Relaxed structures from a DFT study of interstitial Al in BP (F-43m)

They can include metastable forms and reference structures, such as a clean host or a free molecule. Learned potentials proposed many of the starting structures, and made any amorphous part.

A periodic cell (AlB27P27, charge +3), relaxed in r2SCAN:
55
Lattice="-6.8043 0 6.8043 0 6.8043 6.8043 -6.8043 6.8043 0" pbc="T T T"
B -2.241 2.24 0.034
B -4.562 4.561 0.033
B -6.804 6.802 0.024
B -2.252 0.019 2.257
B -0.019 2.249 2.258
B -4.533 2.271 2.277
B -2.271 4.529 2.277
B -6.784 4.552 2.258
B -4.554 6.781 2.258
P -3.402 3.4 3.397
P -5.665 5.662 3.404
P -7.944 7.942 3.403
B -2.272 2.272 4.534
B -4.532 4.528 4.535
B -6.804 6.803 4.523
B -4.567 0.025 4.574
B -6.781 2.236 4.574
B -9.029 4.575 4.59
B -0.023 4.564 4.574
B -2.236 6.777 4.574
B -4.576 9.025 4.59
P -5.664 3.405 5.663
P -7.912 5.694 5.685
P -3.409 5.661 5.662
P -10.199 7.945 5.662
P -5.695 7.911 5.685
P -7.945 10.199 5.662
B -4.558 2.244 6.792
B -6.808 4.52 6.803
B -2.246 4.556 6.791
B -9.087 6.798 6.803
B -4.522 6.806 6.803
B -6.8 9.084 6.802
P -10.205 10.204 7.819
P -7.94 3.406 7.942
P -10.199 5.665 7.942
P -5.704 5.702 7.894
P -12.475 7.935 7.942
P -7.905 7.903 7.894
P -3.41 7.941 7.942
P -5.668 10.198 7.941
P -7.938 12.473 7.943
B -4.6 4.598 9.022
B -9.012 9.008 9.022
B -6.805 6.803 9.088
P -7.942 5.663 10.195
P -10.188 7.814 10.208
P -5.667 7.942 10.195
P -12.592 10.225 10.206
Al -10.207 10.206 10.204
P -7.82 10.187 10.207
P -10.226 12.595 10.208
P -7.929 7.926 12.489
P -12.483 12.482 12.488
P -10.206 10.203 12.599

A periodic cell (AlB27P27, charge +1), relaxed in r2SCAN:
55
Lattice="-6.8043 0 6.8043 0 6.8043 6.8043 -6.8043 6.8043 0" pbc="T T T"
B -2.263 2.259 0.037
B -4.564 4.564 0.038
B -6.814 6.813 0.024
B -2.25 0.041 2.278
B -0.041 2.247 2.279
B -4.543 2.284 2.285
B -2.283 4.539 2.285
B -6.785 4.576 2.279
B -4.575 6.782 2.279
P -3.413 3.411 3.411
P -5.683 5.677 3.419
P -7.948 7.95 3.418
B -4.559 0.031 4.578
B -6.796 2.265 4.579
B -2.281 2.279 4.555
B -4.545 4.544 4.555
B -9.036 4.598 4.624
B -0.03 4.557 4.578
B -6.815 6.814 4.555
B -2.266 6.792 4.579
B -4.596 9.029 4.624
P -5.679 3.414 5.681
P -7.909 5.717 5.701
P -3.417 5.676 5.682
P -5.722 7.91 5.701
P -10.213 7.95 5.681
P -7.95 10.213 5.68
B -4.563 2.261 6.816
B -6.818 4.532 6.826
B -2.262 4.56 6.816
B -9.095 6.81 6.824
B -4.535 6.818 6.824
B -6.814 9.094 6.826
P -10.215 10.214 7.833
P -7.949 3.413 7.948
P -10.213 5.677 7.947
P -5.704 5.701 7.919
P -7.926 7.926 7.92
P -3.417 7.951 7.947
P -5.682 10.213 7.948
P -12.494 7.938 7.953
P -7.94 12.493 7.954
B -4.591 4.604 9.06
B -6.815 6.814 9.103
B -9.039 9.021 9.064
P -7.952 5.674 10.21
P -10.232 7.824 10.209
P -5.678 7.953 10.21
P -12.608 10.196 10.213
Al -10.218 10.216 10.223
P -7.827 10.235 10.213
P -10.201 12.607 10.209
P -7.948 7.946 12.487
P -12.486 12.484 12.486
P -10.218 10.216 12.577

A periodic cell (AlB27P27, charge +1, atomic moments summing to 0.6 μB), relaxed in r2SCAN:
55
Lattice="-6.8043 0 6.8043 0 6.8043 6.8043 -6.8043 6.8043 0" pbc="T T T"
B -2.257 2.26 0.043
B -4.569 4.562 0.042
B -6.815 6.813 0.028
B -2.254 0.03 2.276
B -4.543 2.278 2.289
B -0.039 2.259 2.273
B -2.283 4.544 2.289
B -6.786 4.564 2.273
B -4.571 6.793 2.276
P -3.413 3.411 3.413
P -5.678 5.678 3.415
P -7.952 7.949 3.415
B -6.815 6.813 4.546
B -4.568 0.026 4.582
B -6.794 2.26 4.582
B -2.281 2.279 4.553
B -4.545 4.544 4.553
B -9.033 4.587 4.617
B -0.032 4.562 4.581
B -2.257 6.797 4.582
B -4.598 9.04 4.616
P -5.676 3.417 5.68
P -7.918 5.71 5.699
P -3.415 5.676 5.681
P -5.712 7.917 5.699
P -10.215 7.951 5.681
P -7.954 10.209 5.68
B -4.569 2.261 6.811
B -6.819 4.536 6.82
B -2.257 4.561 6.811
B -9.096 6.812 6.822
B -4.535 6.815 6.822
B -6.811 9.091 6.82
P -10.217 10.216 7.837
P -5.706 5.704 7.916
P -7.925 7.923 7.916
P -7.953 3.418 7.95
P -10.214 5.678 7.951
P -12.491 7.946 7.955
P -3.416 7.948 7.951
P -5.677 10.209 7.951
P -7.943 12.485 7.955
B -4.608 4.599 9.052
B -6.815 6.813 9.102
B -9.023 9.028 9.052
P -7.952 5.676 10.213
P -10.219 7.835 10.218
P -5.678 7.95 10.213
P -12.602 10.214 10.215
Al -10.217 10.216 10.223
P -7.832 10.216 10.215
P -10.215 12.596 10.218
P -7.946 7.946 12.493
P -12.488 12.485 12.493
P -10.217 10.215 12.595

A periodic cell (AlB27P27, atomic moments summing to 0.3 μB), relaxed in r2SCAN:
55
Lattice="-6.8043 0 6.8043 0 6.8043 6.8043 -6.8043 6.8043 0" pbc="T T T"
B -2.261 2.264 0.039
B -4.565 4.558 0.039
B -6.815 6.813 0.022
B -2.248 0.036 2.278
B -4.542 2.28 2.285
B -0.044 2.253 2.277
B -2.284 4.543 2.285
B -6.782 4.57 2.276
B -4.578 6.787 2.278
P -3.413 3.411 3.412
P -5.681 5.679 3.416
P -7.95 7.948 3.416
B -4.56 0.024 4.578
B -6.796 2.268 4.578
B -2.28 2.278 4.556
B -4.546 4.545 4.556
B -9.03 4.593 4.626
B -0.03 4.555 4.577
B -6.815 6.814 4.553
B -2.265 6.798 4.578
B -4.6 9.033 4.625
P -5.679 3.416 5.681
P -7.912 5.715 5.699
P -3.415 5.678 5.682
P -10.216 7.949 5.683
P -5.718 7.912 5.699
P -7.951 10.211 5.681
B -4.566 2.264 6.815
B -6.819 4.536 6.824
B -2.26 4.558 6.815
B -9.095 6.812 6.824
B -4.536 6.815 6.825
B -6.811 9.091 6.824
P -10.217 10.216 7.836
P -7.952 3.416 7.946
P -10.215 5.679 7.947
P -5.7 5.698 7.921
P -7.93 7.928 7.921
P -3.415 7.947 7.947
P -5.679 10.211 7.946
P -12.495 7.943 7.952
P -7.94 12.488 7.952
B -4.598 4.598 9.064
B -6.815 6.813 9.102
B -9.032 9.029 9.064
P -7.953 5.676 10.212
P -10.235 7.832 10.21
P -5.677 7.951 10.212
P -12.605 10.197 10.212
Al -10.217 10.216 10.226
P -7.829 10.233 10.212
P -10.199 12.599 10.211
P -7.95 7.95 12.486
P -12.484 12.481 12.486
P -10.217 10.215 12.579

A periodic cell (AlB27P27, atomic moments summing to 0.9 μB), relaxed in r2SCAN:
55
Lattice="-6.8043 0 6.8043 0 6.8043 6.8043 -6.8043 6.8043 0" pbc="T T T"
B -2.259 2.258 0.046
B -4.566 4.564 0.046
B -6.815 6.813 0.023
B -2.258 0.036 2.274
B -4.548 2.278 2.291
B -0.039 2.257 2.273
B -2.278 4.544 2.291
B -6.787 4.566 2.273
B -4.568 6.787 2.274
P -3.413 3.411 3.417
P -5.677 5.678 3.413
P -7.953 7.949 3.413
B -6.815 6.813 4.546
B -4.565 0.028 4.577
B -6.794 2.26 4.586
B -2.28 2.277 4.556
B -4.546 4.545 4.556
B -9.031 4.584 4.612
B -0.032 4.562 4.586
B -2.261 6.794 4.577
B -4.599 9.042 4.612
P -5.678 3.414 5.682
P -7.92 5.709 5.701
P -3.417 5.674 5.678
P -5.711 7.918 5.701
P -10.214 7.953 5.678
P -7.952 10.212 5.682
B -4.567 2.26 6.81
B -6.816 4.539 6.82
B -2.259 4.563 6.81
B -9.094 6.811 6.819
B -4.537 6.816 6.819
B -6.814 9.088 6.82
P -10.217 10.216 7.848
P -10.213 5.675 7.948
P -5.705 5.702 7.917
P -7.925 7.925 7.916
P -3.417 7.952 7.948
P -7.95 3.417 7.951
P -12.489 7.946 7.952
P -5.68 10.209 7.951
P -7.945 12.486 7.952
B -4.615 4.598 9.062
B -6.815 6.813 9.1
B -9.015 9.029 9.062
P -7.951 5.672 10.211
P -10.219 7.839 10.215
P -5.679 7.954 10.211
P -12.599 10.225 10.206
Al -10.217 10.216 10.229
P -7.835 10.206 10.206
P -10.215 12.592 10.215
P -7.945 7.949 12.492
P -12.489 12.482 12.492
P -10.217 10.215 12.605

A periodic cell (AlB27P27, charge +2, atomic moments summing to 0.3 μB), relaxed in r2SCAN:
55
Lattice="-6.8043 0 6.8043 0 6.8043 6.8043 -6.8043 6.8043 0" pbc="T T T"
B -2.246 2.244 0.028
B -4.558 4.556 0.028
B -6.804 6.803 0.019
B -2.244 0.026 2.262
B -0.025 2.242 2.262
B -4.533 2.272 2.273
B -2.272 4.529 2.273
B -6.779 4.558 2.262
B -4.559 6.775 2.262
P -3.402 3.4 3.397
P -5.668 5.664 3.404
P -7.94 7.941 3.404
B -2.271 2.27 4.538
B -4.533 4.531 4.538
B -6.804 6.802 4.532
B -4.559 0.021 4.569
B -6.784 2.244 4.569
B -9.029 4.581 4.6
B -0.02 4.556 4.569
B -2.246 6.78 4.569
B -4.579 9.024 4.6
P -5.667 3.405 5.664
P -7.905 5.7 5.684
P -3.407 5.664 5.665
P -10.201 7.941 5.665
P -5.704 7.905 5.684
P -7.941 10.2 5.663
B -4.556 2.247 6.796
B -6.808 4.521 6.806
B -2.248 4.553 6.796
B -9.085 6.798 6.806
B -4.524 6.807 6.806
B -6.801 9.084 6.806
P -10.206 10.205 7.82
P -7.939 3.405 7.937
P -10.201 5.665 7.937
P -5.698 5.696 7.899
P -12.478 7.932 7.942
P -7.91 7.909 7.899
P -3.408 7.939 7.937
P -5.67 10.2 7.937
P -7.935 12.477 7.942
B -4.591 4.595 9.036
B -9.018 9.01 9.036
B -6.804 6.802 9.087
P -7.941 5.663 10.195
P -10.205 7.814 10.201
P -5.667 7.942 10.195
P -12.594 10.204 10.202
Al -10.206 10.205 10.204
P -7.818 10.205 10.202
P -10.207 12.596 10.201
P -7.933 7.931 12.481
P -12.48 12.478 12.481
P -10.206 10.204 12.58

A periodic cell (AlB27P27, atomic moments summing to 0.4 μB), relaxed in r2SCAN:
55
Lattice="-6.8043 0 6.8043 0 6.8043 6.8043 -6.8043 6.8043 0" pbc="T T T"
B -0.03 0.029 0.013
B -0.04 2.276 2.274
B -6.845 4.575 2.303
B -2.294 4.558 2.288
B -9.079 6.813 2.311
B -4.566 6.821 2.278
B -4.5 2.412 2.412
P -5.694 5.686 3.408
P -7.98 7.946 3.403
P -3.397 3.488 3.464
B -0.015 4.554 4.546
B -6.884 6.806 4.506
B -4.566 9.075 4.54
B -4.549 0.009 4.557
B -6.844 2.302 4.559
B -2.288 2.284 4.566
B -4.547 4.566 4.57
B -2.292 6.832 4.558
P -5.734 7.891 5.54
P -5.695 3.424 5.675
P -7.991 5.669 5.666
P -3.406 5.679 5.669
P -10.227 7.955 5.68
P -7.952 10.226 5.675
B -4.766 6.567 6.601
B -9.072 2.332 6.808
B -4.566 2.279 6.811
B -6.885 4.502 6.806
B -11.349 4.576 6.815
B -2.285 4.554 6.828
B -9.115 6.802 6.818
B -6.83 9.08 6.806
P -7.985 3.411 7.942
P -5.743 5.551 7.867
P -10.231 5.69 7.949
P -8.02 7.932 7.937
Al -5.417 7.925 7.892
P -12.498 7.96 7.939
P -10.229 10.215 7.935
P -7.975 12.5 7.942
P -5.67 10.331 7.965
P -3.192 8.169 8.13
B -4.572 4.537 9.073
B -6.835 6.793 9.103
B -9.106 9.084 9.092
P -7.987 5.67 10.217
P -10.228 7.949 10.208
P -12.51 10.212 10.201
P -7.973 10.224 10.209
P -10.249 12.493 10.186
P -5.696 7.962 10.27
B -9.129 11.354 11.344
P -7.976 7.962 12.481
P -10.244 10.215 12.476
P -12.505 12.499 12.481

A periodic cell (AlB27P27, atomic moments summing to 0.9 μB), relaxed in r2SCAN:
55
Lattice="-6.8043 0 6.8043 0 6.8043 6.8043 -6.8043 6.8043 0" pbc="T T T"
B -0.026 0.016 0.013
B -4.508 2.324 2.333
B -0.023 2.283 2.278
B -6.847 4.572 2.301
B -2.293 4.551 2.268
B -9.077 6.801 2.309
B -4.563 6.821 2.278
P -3.396 3.447 3.422
P -5.692 5.69 3.401
P -7.96 7.958 3.405
B -2.295 2.277 4.544
B -4.571 4.548 4.541
B -0.014 4.554 4.541
B -6.848 6.802 4.532
B -2.292 6.825 4.543
B -6.849 2.303 4.574
B -9.098 4.552 4.552
B -11.346 6.801 4.573
P -3.403 5.662 5.638
P -5.696 7.955 5.571
P -7.987 10.244 5.64
P -5.691 3.413 5.671
P -7.966 5.684 5.675
P -10.233 7.96 5.674
B -9.07 2.304 6.8
B -4.561 2.283 6.819
B -6.85 4.525 6.801
B -11.344 4.578 6.803
B -2.292 4.553 6.823
B -9.124 6.8 6.8
B -4.491 6.768 6.785
B -6.897 9.139 6.783
P -7.959 3.415 7.939
P -5.696 5.579 7.937
P -10.236 5.688 7.94
P -3.315 7.943 7.93
P -12.499 7.954 7.943
P -8.077 7.964 7.928
P -10.234 10.215 7.934
P -5.693 10.333 7.939
P -7.961 12.496 7.934
Al -5.695 7.955 7.952
B -6.878 6.78 9.139
B -9.118 9.104 9.112
B -11.346 11.337 9.104
P -7.991 5.656 10.226
P -10.233 7.951 10.208
P -12.503 10.217 10.206
P -7.967 10.221 10.217
P -10.228 12.491 10.216
P -5.697 7.952 10.329
B -11.346 9.104 11.336
P -7.962 7.948 12.478
P -10.229 10.223 12.479
P -12.504 12.493 12.475

A periodic cell (AlB64P64, charge +1), relaxed in r2SCAN:
129
Lattice="-9.0723 0 9.0723 0 9.0723 9.0723 -9.0723 9.0723 0" pbc="T T T"
B -2.268 2.269 0.003
B -4.526 4.518 0.029
B -6.84 6.815 0.048
B -9.08 9.072 0.011
B -4.533 2.266 2.27
B -0.002 2.268 2.269
B -6.808 4.535 2.275
B -2.27 4.532 2.272
B -4.538 6.803 2.277
B -11.33 9.073 2.262
B -6.806 9.072 2.271
P -3.404 3.403 3.405
P -5.673 5.671 3.407
P -7.938 7.939 3.402
P -10.205 10.21 3.404
B -4.515 0.015 4.523
B -6.802 2.268 4.54
B -9.068 4.536 4.537
B -4.537 4.535 4.54
B -0.029 4.515 4.531
B -11.293 6.817 4.503
B -6.804 6.804 4.538
B -2.274 6.802 4.542
B -9.071 9.072 4.533
B -4.539 9.072 4.54
B -11.339 11.338 4.536
B -6.825 11.318 4.521
P -5.669 3.403 5.673
P -7.936 5.673 5.671
P -3.405 5.67 5.676
P -10.191 7.946 5.67
P -5.672 7.941 5.674
P -12.468 10.214 5.674
P -7.947 10.204 5.676
P -10.217 12.471 5.677
B -6.821 0.014 6.827
B -9.073 2.265 6.811
B -11.314 4.519 6.818
B -6.803 4.535 6.806
B -9.067 6.804 6.805
B -4.536 6.803 6.807
B -0.045 6.813 6.847
B -11.329 9.075 6.799
B -6.805 9.073 6.806
B -2.269 9.072 6.812
B -13.608 11.339 6.807
B -9.084 11.334 6.806
B -4.517 11.319 6.828
B -11.344 13.606 6.811
B -13.571 6.832 6.856
B -6.869 13.548 6.869
P -7.935 3.402 7.939
P -10.194 5.676 7.943
P -5.668 5.671 7.938
P -7.937 7.942 7.941
P -3.401 7.938 7.941
P -14.741 10.214 7.945
P -10.205 10.208 7.944
P -5.675 10.204 7.947
P -12.475 12.478 7.942
P -12.451 7.97 7.963
P -7.99 12.452 7.985
P -10.223 14.743 7.958
B -9.07 4.529 9.074
B -11.336 6.799 9.079
B -6.801 6.802 9.071
B -13.616 9.075 9.085
B -9.07 9.069 9.075
B -4.53 9.072 9.074
B -15.879 11.337 9.077
B -11.341 11.339 9.075
B -6.805 11.336 9.083
B -13.606 13.608 9.073
B -9.091 13.607 9.093
B -11.338 15.873 9.079
P -10.208 3.406 10.209
P -12.473 5.678 10.219
P -7.939 5.674 10.198
P -14.744 7.944 10.222
P -10.206 7.94 10.21
P -5.667 7.943 10.196
P -17.011 10.209 10.21
P -12.473 10.21 10.211
P -7.939 10.207 10.21
P -3.399 10.209 10.207
P -14.74 12.474 10.2
P -10.207 12.474 10.21
P -5.677 12.473 10.218
P -12.458 14.743 10.192
P -7.955 14.742 10.225
P -10.206 17.01 10.209
B -6.813 4.517 11.319
B -9.075 6.794 11.34
B -4.497 6.814 11.3
B -11.341 9.071 11.344
B -6.793 9.071 11.336
B -13.612 11.336 11.335
B -9.072 11.337 11.345
B -11.323 13.61 11.327
B -9.074 15.873 11.341
P -14.716 14.753 12.349
P -12.431 12.455 12.428
P -10.219 5.675 12.476
P -12.475 7.944 12.478
P -7.96 7.962 12.456
P -14.741 10.204 12.471
P -10.208 10.209 12.477
P -5.671 10.214 12.473
P -17.014 12.477 12.477
P -7.94 12.476 12.476
P -10.189 14.744 12.461
P -12.457 17.014 12.463
B -6.842 6.831 13.573
B -9.08 9.072 13.622
B -11.333 11.338 13.613
B -13.554 13.543 13.553
P -10.22 7.943 14.748
P -12.47 10.203 14.741
P -7.941 10.214 14.744
P -14.741 12.38 14.745
P -10.196 12.474 14.741
Al -14.747 14.731 14.743
P -12.356 14.756 14.726
P -14.734 17.126 14.75
P -17.143 14.747 14.773
P -10.208 10.21 17.015
P -12.475 12.481 17.013
P -17.025 17.012 17.029
P -14.758 14.758 17.13

A periodic cell (AlB64P64, atomic moments summing to 0.3 μB), relaxed in r2SCAN:
129
Lattice="-9.0723 0 9.0723 0 9.0723 9.0723 -9.0723 9.0723 0" pbc="T T T"
B -0.001 0.001 0.003
B -4.535 4.541 0.004
B -4.534 2.309 2.313
B -2.266 4.542 2.275
B -4.54 6.802 2.268
B -11.326 9.079 2.295
B -6.81 9.067 2.265
B -9.068 11.344 2.275
P -3.4 3.418 3.415
P -5.674 5.662 3.392
P -7.966 7.938 3.377
P -10.196 10.215 3.422
B -4.53 4.525 4.526
B -6.87 6.775 4.473
B -2.268 6.806 4.545
B -13.609 9.073 4.542
B -9.067 9.063 4.545
B -11.339 11.345 4.545
B -9.071 13.608 4.541
P -5.701 7.864 5.518
P -3.395 5.64 5.64
P -5.679 3.394 5.66
P -7.97 5.651 5.656
P -10.212 7.939 5.673
P -12.477 10.212 5.673
P -7.926 10.21 5.671
P -10.204 12.477 5.678
B -4.762 6.502 6.549
B -9.079 2.268 6.811
B -4.543 2.265 6.804
B -11.342 4.537 6.808
B -6.886 4.461 6.784
B -13.61 6.804 6.806
B -9.087 6.787 6.8
B -0.007 6.811 6.808
B -11.344 9.069 6.806
B -6.792 9.055 6.806
B -9.067 11.335 6.814
B -11.34 13.607 6.807
B -6.804 13.614 6.808
P -7.976 3.376 7.938
P -5.731 5.52 7.862
P -10.211 5.672 7.94
P -12.476 7.94 7.94
Al -5.329 7.877 7.862
P -14.747 10.208 7.937
P -10.212 10.206 7.937
P -12.473 12.472 7.931
P -7.943 12.488 7.94
P -10.216 14.753 7.936
P -7.982 7.933 7.951
P -5.656 10.299 7.967
P -3.131 8.216 8.169
B -11.324 2.293 9.086
B -6.813 2.263 9.07
B -9.078 4.535 9.072
B -4.54 4.52 9.058
B -11.342 6.803 9.075
B -6.804 6.775 9.069
B -13.614 9.069 9.072
B -9.09 9.07 9.085
B -11.344 11.336 9.071
B -6.818 11.364 9.094
B -9.083 13.614 9.071
B -11.307 15.876 9.113
B -6.808 15.878 9.072
B -4.449 9.209 9.214
P -10.197 3.421 10.216
P -12.476 5.676 10.212
P -7.956 5.663 10.223
P -14.745 7.937 10.206
P -10.213 7.939 10.211
P -17.015 10.209 10.207
P -12.477 10.202 10.204
P -7.949 10.211 10.211
P -14.748 12.472 10.199
P -10.217 12.48 10.201
P -5.666 12.488 10.219
P -7.944 14.748 10.206
P -12.491 14.752 10.184
P -10.195 17.011 10.227
P -5.666 7.961 10.278
P -3.368 10.295 10.293
B -9.079 6.805 11.348
B -11.342 9.065 11.342
B -13.611 11.334 11.337
B -9.086 11.34 11.343
B -15.873 13.607 11.34
B -11.359 13.61 11.328
B -6.812 13.606 11.339
B -9.081 15.875 11.339
B -6.825 9.09 11.367
B -13.597 15.87 11.353
P -10.207 5.678 12.484
P -12.467 7.934 12.471
P -7.948 7.943 12.487
P -14.744 10.201 12.472
P -10.216 10.206 12.476
P -5.667 10.219 12.488
P -17.006 12.479 12.478
P -12.483 12.477 12.47
P -7.946 12.472 12.473
P -14.745 14.748 12.477
P -10.222 14.745 12.466
P -12.472 17.022 12.484
B -6.806 6.806 13.612
B -13.597 9.055 13.594
B -9.082 9.072 13.615
B -15.864 11.337 13.61
B -11.354 11.337 13.605
B -6.812 11.333 13.609
B -13.609 13.61 13.608
B -9.1 13.595 13.599
B -11.344 15.875 13.611
P -10.214 7.948 14.748
P -12.478 10.203 14.742
P -7.945 10.21 14.748
P -14.742 12.484 14.745
P -10.221 12.469 14.745
P -12.477 14.745 14.744
P -17.017 14.751 14.747
P -14.746 17.014 14.745
B -11.286 9.14 15.866
B -6.809 9.071 15.879
B -13.591 11.36 15.875
P -10.19 10.236 17.014
P -12.466 12.489 17.022
P -14.744 14.747 17.014
P -17.014 17.017 17.013

A periodic cell (AlB64P64, charge +3), relaxed in r2SCAN:
129
Lattice="-9.0723 0 9.0723 0 9.0723 9.0723 -9.0723 9.0723 0" pbc="T T T"
B -0.008 0.011 0.007
B -2.265 2.267 0.004
B -4.513 4.512 0.028
B -6.833 6.832 0.03
B -2.263 0.01 2.26
B -4.528 2.27 2.266
B -0.006 2.267 2.263
B -6.804 4.538 2.275
B -2.269 4.53 2.267
B -9.073 6.815 2.267
B -4.539 6.803 2.275
B -6.813 9.074 2.267
P -3.405 3.406 3.401
P -5.671 5.669 3.407
P -7.934 7.935 3.402
P -10.205 10.208 3.4
B -4.508 0.033 4.508
B -6.802 2.275 4.537
B -2.269 2.271 4.525
B -9.065 4.538 4.536
B -4.537 4.536 4.536
B -0.032 4.51 4.511
B -11.307 6.832 4.507
B -6.804 6.804 4.536
B -2.275 6.802 4.538
B -9.071 9.073 4.525
B -4.538 9.064 4.537
B -6.83 11.308 4.509
P -5.67 3.407 5.67
P -7.933 5.669 5.67
P -3.408 5.669 5.671
P -10.189 7.947 5.672
P -5.67 7.932 5.67
P -12.465 10.224 5.673
P -7.946 10.19 5.674
P -10.223 12.466 5.675
B -6.83 0.03 6.83
B -9.074 2.269 6.811
B -4.537 2.275 6.802
B -11.312 4.513 6.826
B -6.804 4.536 6.804
B -2.276 4.537 6.803
B -9.065 6.803 6.801
B -4.536 6.804 6.804
B -0.03 6.831 6.831
B -11.333 9.08 6.793
B -6.804 9.064 6.802
B -2.268 9.075 6.81
B -9.081 11.332 6.795
B -4.513 11.312 6.827
B -13.557 6.854 6.856
B -6.855 13.555 6.856
P -7.938 3.404 7.934
P -10.191 5.674 7.942
P -5.67 5.669 7.932
P -7.938 7.937 7.939
P -3.404 7.938 7.933
P -14.74 10.224 7.944
P -10.207 10.204 7.942
P -5.674 10.191 7.942
P -12.474 12.473 7.939
P -10.224 14.74 7.944
P -12.441 7.973 7.97
P -7.974 12.44 7.972
B -6.814 2.271 9.071
B -9.072 4.53 9.07
B -4.537 4.538 9.065
B -11.335 6.794 9.077
B -6.801 6.802 9.066
B -2.269 6.816 9.07
B -13.621 9.079 9.077
B -9.071 9.07 9.072
B -4.528 9.073 9.07
B -11.341 11.34 9.072
B -6.794 11.333 9.078
B -9.08 13.621 9.079
P -10.207 3.403 10.205
P -12.47 5.674 10.22
P -7.945 5.673 10.19
P -14.74 7.945 10.222
P -10.207 7.938 10.204
P -5.672 7.946 10.189
P -17.012 10.21 10.207
P -12.471 10.202 10.204
P -7.94 10.206 10.205
P -3.402 10.208 10.203
P -14.738 12.467 10.19
P -10.203 12.469 10.204
P -5.675 12.468 10.221
P -12.465 14.739 10.188
P -7.946 14.739 10.223
P -10.208 17.014 10.206
B -6.827 4.512 11.31
B -9.079 6.795 11.333
B -4.508 6.83 11.308
B -11.34 9.07 11.341
B -6.794 9.08 11.332
B -13.616 11.332 11.33
B -9.071 11.339 11.341
B -11.331 13.617 11.33
P -7.972 7.973 12.441
P -12.438 12.439 12.437
P -14.741 14.745 12.352
P -10.221 5.674 12.467
P -12.473 7.937 12.473
P -14.737 10.191 12.466
P -10.205 10.204 12.472
P -5.673 10.222 12.465
P -17.017 12.468 12.467
P -7.939 12.472 12.474
P -10.19 14.738 12.464
P -12.465 17.021 12.463
B -6.858 6.856 13.557
B -9.079 9.079 13.62
B -11.332 11.332 13.617
B -13.555 13.553 13.556
P -10.223 7.944 14.739
P -12.469 10.191 14.737
P -7.945 10.223 14.739
P -14.744 12.355 14.739
P -10.191 12.469 14.737
P -17.134 14.744 14.742
Al -14.743 14.743 14.74
P -12.353 14.747 14.738
P -14.742 17.136 14.74
P -10.209 10.209 17.011
P -12.468 12.469 17.015
P -17.023 17.023 17.021
P -14.745 14.746 17.131

A periodic cell (AlB64P64, charge +2, atomic moments summing to 0.3 μB), relaxed in r2SCAN:
129
Lattice="-9.0723 0 9.0723 0 9.0723 9.0723 -9.0723 9.0723 0" pbc="T T T"
B -0.001 0.002 0.004
B -2.262 2.262 0.009
B -4.51 4.511 0.036
B -6.824 6.826 0.031
B -2.263 0.006 2.266
B -4.532 2.268 2.272
B -0.007 2.261 2.265
B -6.802 4.537 2.277
B -2.268 4.532 2.272
B -9.071 6.812 2.272
B -4.536 6.803 2.277
B -6.811 9.071 2.271
P -3.403 3.402 3.406
P -5.67 5.669 3.409
P -7.936 7.937 3.408
P -10.207 10.206 3.406
B -4.511 0.033 4.515
B -6.803 2.274 4.54
B -2.269 2.268 4.536
B -9.067 4.539 4.543
B -4.536 4.536 4.54
B -0.031 4.511 4.514
B -11.311 6.832 4.521
B -6.803 6.804 4.541
B -2.273 6.802 4.54
B -9.073 9.072 4.534
B -4.539 9.068 4.542
B -6.83 11.311 4.52
P -5.669 3.405 5.673
P -7.934 5.671 5.675
P -3.405 5.669 5.674
P -10.193 7.947 5.678
P -5.671 7.935 5.675
P -12.467 10.219 5.676
P -7.947 10.192 5.675
P -10.219 12.466 5.675
B -6.825 0.028 6.828
B -9.071 2.268 6.814
B -4.536 2.273 6.806
B -11.311 4.516 6.835
B -6.804 4.537 6.807
B -2.272 4.536 6.805
B -9.068 6.804 6.808
B -4.537 6.804 6.807
B -0.027 6.827 6.828
B -11.332 9.082 6.803
B -6.804 9.069 6.807
B -2.267 9.071 6.815
B -9.08 11.332 6.8
B -4.516 11.31 6.835
B -13.556 6.858 6.863
B -6.858 13.556 6.862
P -7.936 3.403 7.94
P -5.67 5.67 7.938
P -7.938 7.938 7.941
P -3.404 7.936 7.94
P -14.738 10.218 7.947
P -10.205 10.207 7.945
P -12.475 12.475 7.941
P -10.219 14.737 7.947
P -10.193 5.672 7.951
P -12.438 7.972 7.976
P -5.672 10.191 7.951
P -7.971 12.437 7.976
B -6.81 2.268 9.075
B -9.072 4.53 9.076
B -4.539 4.538 9.071
B -11.332 6.797 9.084
B -6.804 6.804 9.071
B -2.268 6.811 9.075
B -13.614 9.082 9.084
B -9.071 9.07 9.075
B -4.53 9.072 9.077
B -11.343 11.342 9.074
B -6.796 11.332 9.084
B -9.081 13.615 9.084
P -10.207 3.402 10.21
P -12.466 5.672 10.224
P -7.946 5.672 10.197
P -14.737 7.944 10.222
P -10.207 7.939 10.21
P -5.674 7.947 10.196
P -17.011 10.205 10.208
P -12.471 10.21 10.213
P -7.94 10.207 10.209
P -3.401 10.207 10.21
P -14.742 12.469 10.198
P -10.208 12.468 10.212
P -5.672 12.466 10.224
P -12.47 14.74 10.197
P -7.943 14.737 10.223
P -10.205 17.012 10.209
B -6.832 4.516 11.316
B -9.08 6.797 11.336
B -4.516 6.832 11.315
B -11.342 9.071 11.345
B -6.798 9.082 11.336
B -13.621 11.336 11.34
B -9.07 11.341 11.347
B -11.335 13.619 11.339
P -7.971 7.972 12.442
P -14.747 14.747 12.356
P -10.22 5.672 12.47
P -12.475 7.938 12.479
P -14.742 10.192 12.473
P -10.211 10.209 12.476
P -5.673 10.219 12.47
P -12.447 12.447 12.451
P -17.021 12.464 12.469
P -7.938 12.475 12.479
P -10.193 14.74 12.473
P -12.466 17.02 12.471
B -6.859 6.859 13.559
B -9.08 9.082 13.617
B -11.337 11.336 13.625
B -13.566 13.566 13.57
P -10.219 7.944 14.74
P -12.469 10.191 14.746
P -7.943 10.219 14.741
P -10.193 12.469 14.745
P -17.127 14.736 14.741
Al -14.747 14.747 14.749
P -14.737 17.127 14.741
P -14.746 12.351 14.751
P -12.353 14.746 14.751
P -10.205 10.205 17.014
P -12.466 12.465 17.024
P -17.012 17.012 17.016
P -14.736 14.736 17.131
